Computed properties of Li2CdSnSeSTe2 (Cm)

Li2CdSnSeSTe2 was derived from Cu2CdSnSe2Te2 (Fmm2) by replacing 50% of the Se by S in an ordered pattern, then replacing Cu by Li.

Method
Structure relaxed by r2SCAN in our DFT code. Also run on that structure: the hybrid HSE06 (VASP). Relaxed separately: PBEsol (our DFT code).

Computing times, on virtual CPUs of a shared AMD EPYC server
Method | k-points | One run
r2SCAN (our DFT code) | 7×7×7 | 5 min on 1 CPU
PBEsol (our DFT code) | 7×7×7 | 2.8 min on 1 CPU
r2SCAN-L (VASP) | 7×7×7 | not given
HSE06 (VASP) | 6×6×6 | not given
One run is the wall time to compute the 8-atom cell from scratch, at fixed geometry with those k-points, plus any analysis of its bands, orbitals and charges, which differs between methods. HSE06 (VASP) takes its exact exchange from every second k-point along each axis.

Spin-orbit coupling is left out of the properties listed below, though the crystal holds Te. The formation energy's elemental references include the S8 molecule.

Structure
{"space_group": "Cm (No. 8)", "abc_angstrom": [8.45, 8.814, 7.406], "angles": [90, 124.55, 90], "sites": [["Li", "4b", 0.2597, 0.2625, 0.0214], ["S", "2a", 0.8472, 0, 0.2219], ["Se", "2a", 0.3674, 0, 0.2037], ["Cd", "2a", 0.2215, 0, 0.4491], ["Sn", "2a", 0.737, 0, 0.4651], ["Te", "4b", 0.3666, 0.2519, 0.7344]]}

Properties
Band gap (eV): r2SCAN gives 0.94, HSE06 gives 1.44, PBEsol gives 0.52
Formation energy (eV/atom): r2SCAN gives −0.806, PBEsol gives −0.645
Volume per atom (Å³): r2SCAN gives 28.40, PBEsol gives 27.53
Bulk modulus (GPa): PBEsol gives 31
Shear modulus (GPa): PBEsol gives 12
Debye temperature from elasticity (K): PBEsol gives 179

In r2SCAN the valence edge is mainly Te p.

Stability
At 0 K, r2SCAN finds no imaginary vibration at the zone centre.